Relaxed structures: Pt5Ag7

One point defect at a time was put into Pt5Ag7: Ag vacancy (site 6 of 7); Pt vacancy (site 1 of 5). The perfect cell has 36 atoms. Its lattice was held, and the atoms relaxed.

Pt5Ag7 (Pm), relaxed in r2SCAN:
{"group": "Pm", "cell": {"a": 8.054, "b": 2.811, "c": 8.627, "beta": 90.87}, "sites": [["Ag", "1a", 0.4999, 0, 0.9958], ["Ag", "1a", 0.5111, 0, 0.6671], ["Ag", "1a", 0.9942, 0, 0.6606], ["Ag", "1b", 0.247, 0.5, 0.8308], ["Ag", "1b", 0.2525, 0.5, 0.5028], ["Ag", "1b", 0.7474, 0.5, 0.4875], ["Ag", "1b", 0.7492, 0.5, 0.1687], ["Pt", "1a", 0.0003, 0, 0.9994], ["Pt", "1a", 0.0074, 0, 0.3299], ["Pt", "1a", 0.487, 0, 0.3235], ["Pt", "1b", 0.2446, 0.5, 0.1634], ["Pt", "1b", 0.7602, 0.5, 0.8407]]}

Pt5Ag7 (Pm), relaxed in PBEsol:
{"group": "Pm", "cell": {"a": 7.974, "b": 2.789, "c": 8.534, "beta": 90.71}, "sites": [["Ag", "1a", 0.5001, 0, 0.9958], ["Ag", "1a", 0.5093, 0, 0.6665], ["Ag", "1a", 0.9955, 0, 0.6612], ["Ag", "1b", 0.2475, 0.5, 0.831], ["Ag", "1b", 0.2519, 0.5, 0.5021], ["Ag", "1b", 0.7481, 0.5, 0.4893], ["Ag", "1b", 0.7489, 0.5, 0.1683], ["Pt", "1a", 0.0065, 0, 0.3293], ["Pt", "1a", 0.4888, 0, 0.3247], ["Pt", "1a", 0.9998, 0, 0.9992], ["Pt", "1b", 0.2454, 0.5, 0.1638], ["Pt", "1b", 0.759, 0.5, 0.8391]]}

A neutral Ag vacancy (site 6 of 7) in Pt5Ag7 (Pm), 36-atom cell, relaxed in r2SCAN:
35
Lattice="8.0537 0 -0.0068 0 8.4328 0 -0.1241 0 8.6262" pbc="T T T"
Ag 4.02 0.007 0.031
Ag 4.02 2.804 0.031
Pt 8.045 5.622 0.007
Ag 4.03 5.622 0.055
Pt 1.917 1.405 1.284
Pt 1.907 4.209 1.375
Pt 1.907 7.035 1.375
Ag 6.051 1.405 1.468
Ag 6.053 4.208 1.477
Ag 6.053 7.036 1.477
Ag 3.823 0.032 2.908
Ag 3.823 2.779 2.908
Ag 0.032 5.622 2.949
Ag 3.864 5.622 2.896
Ag 0.079 0.036 2.966
Ag 0.079 2.775 2.966
Ag 5.959 1.405 4.262
Ag 5.96 4.218 4.275
Ag 5.96 7.026 4.275
Ag 1.967 4.152 4.461
Ag 1.967 7.092 4.461
Pt 4.072 0 5.823
Pt 7.881 0 5.772
Pt 4.072 2.811 5.823
Pt 7.881 2.811 5.772
Pt 4.037 5.622 5.833
Pt 7.913 5.622 5.778
Ag 1.931 1.405 6.916
Pt 5.977 1.405 7.21
Ag 1.917 4.208 7.181
Pt 5.976 4.225 7.23
Ag 1.917 7.035 7.181
Pt 5.976 7.019 7.23
Pt -0.118 0.009 8.62
Pt -0.118 2.802 8.62

A neutral Ag vacancy (site 6 of 7) in Pt5Ag7 (Pm), 36-atom cell, relaxed in PBEsol:
35
Lattice="7.9745 0 0.0049 0 8.367 0 -0.1104 0 8.5329" pbc="T T T"
Ag 3.98 0.006 0.035
Ag 3.98 2.783 0.035
Pt 7.971 5.578 0.019
Ag 3.988 5.578 0.055
Pt 1.909 1.395 1.297
Pt 1.901 4.176 1.377
Pt 1.901 6.981 1.377
Ag 5.987 1.395 1.459
Ag 5.989 4.175 1.467
Ag 5.989 6.981 1.467
Ag 0.066 0.033 2.924
Ag 3.81 0.03 2.883
Ag 0.066 2.756 2.924
Ag 3.81 2.759 2.883
Ag 0.023 5.578 2.909
Ag 3.849 5.578 2.871
Ag 5.91 1.395 4.234
Ag 5.911 4.183 4.245
Ag 5.911 6.973 4.245
Ag 1.948 4.125 4.393
Ag 1.948 7.032 4.393
Pt 7.826 0.003 5.724
Pt 7.826 2.786 5.724
Pt 7.851 5.578 5.731
Pt 4.019 0.003 5.755
Pt 4.019 2.786 5.755
Pt 3.993 5.578 5.764
Ag 1.919 1.395 6.892
Pt 5.923 1.395 7.136
Ag 1.911 4.177 7.106
Ag 1.911 6.979 7.106
Pt 5.922 4.189 7.152
Pt 5.922 6.967 7.152
Pt -0.101 0.007 8.53
Pt -0.101 2.782 8.53

A neutral Pt vacancy (site 1 of 5) in Pt5Ag7 (Pm), 36-atom cell, relaxed in r2SCAN:
35
Lattice="8.0537 0 -0.0068 0 8.4328 0 -0.1241 0 8.6262" pbc="T T T"
Ag 4.035 0 0.037
Pt 0.007 2.807 0.005
Ag 4.024 2.8 0.024
Pt 0.007 5.625 0.005
Ag 4.024 5.633 0.024
Pt 1.893 1.373 1.376
Ag 6.117 1.38 1.393
Pt 1.913 4.216 1.364
Ag 6.041 4.216 1.449
Pt 1.893 7.059 1.376
Ag 6.117 7.053 1.393
Ag 0.018 0 2.928
Ag 3.913 0 2.862
Ag 0.012 2.807 2.92
Ag 3.893 2.807 2.857
Ag 0.012 5.626 2.92
Ag 3.893 5.626 2.857
Ag 5.956 1.404 4.26
Ag 5.957 4.216 4.287
Ag 5.956 7.028 4.26
Ag 1.968 1.4 4.444
Ag 1.968 4.216 4.432
Ag 1.968 7.033 4.444
Pt 7.882 0 5.817
Pt 4.035 2.803 5.827
Pt 7.899 2.793 5.792
Pt 4.035 5.63 5.827
Pt 7.899 5.64 5.792
Pt 4.043 0 5.852
Ag 1.855 1.379 7.218
Pt 6.002 1.401 7.202
Ag 1.918 4.216 7.167
Pt 5.983 4.216 7.215
Pt 6.002 7.032 7.202
Ag 1.855 7.054 7.218

A neutral Pt vacancy (site 1 of 5) in Pt5Ag7 (Pm), 36-atom cell, relaxed in PBEsol:
35
Lattice="7.9745 0 0.0049 0 8.367 0 -0.1104 0 8.5329" pbc="T T T"
Ag 3.993 0 0.041
Pt 0.01 2.783 0.006
Ag 3.983 2.779 0.031
Pt 0.01 5.584 0.006
Ag 3.983 5.589 0.031
Pt 1.887 1.364 1.376
Ag 6.046 1.372 1.392
Pt 1.903 4.184 1.366
Ag 5.981 4.184 1.441
Pt 1.887 7.003 1.376
Ag 6.046 6.995 1.392
Ag 3.892 0 2.843
Ag 3.874 2.784 2.838
Ag 3.874 5.583 2.838
Ag 0.011 0 2.887
Ag 0.007 2.784 2.882
Ag 0.007 5.583 2.882
Ag 5.909 1.393 4.232
Ag 5.909 6.974 4.232
Ag 5.909 4.184 4.255
Ag 1.949 1.389 4.38
Ag 1.95 4.184 4.369
Ag 1.949 6.978 4.38
Pt 7.837 2.772 5.745
Pt 7.837 5.595 5.745
Pt 3.997 0 5.784
Pt 7.824 0 5.77
Pt 3.993 2.782 5.763
Pt 3.993 5.585 5.763
Ag 1.855 1.369 7.143
Pt 5.947 1.388 7.133
Ag 1.911 4.184 7.096
Pt 5.928 4.184 7.143
Ag 1.855 6.998 7.143
Pt 5.947 6.979 7.133
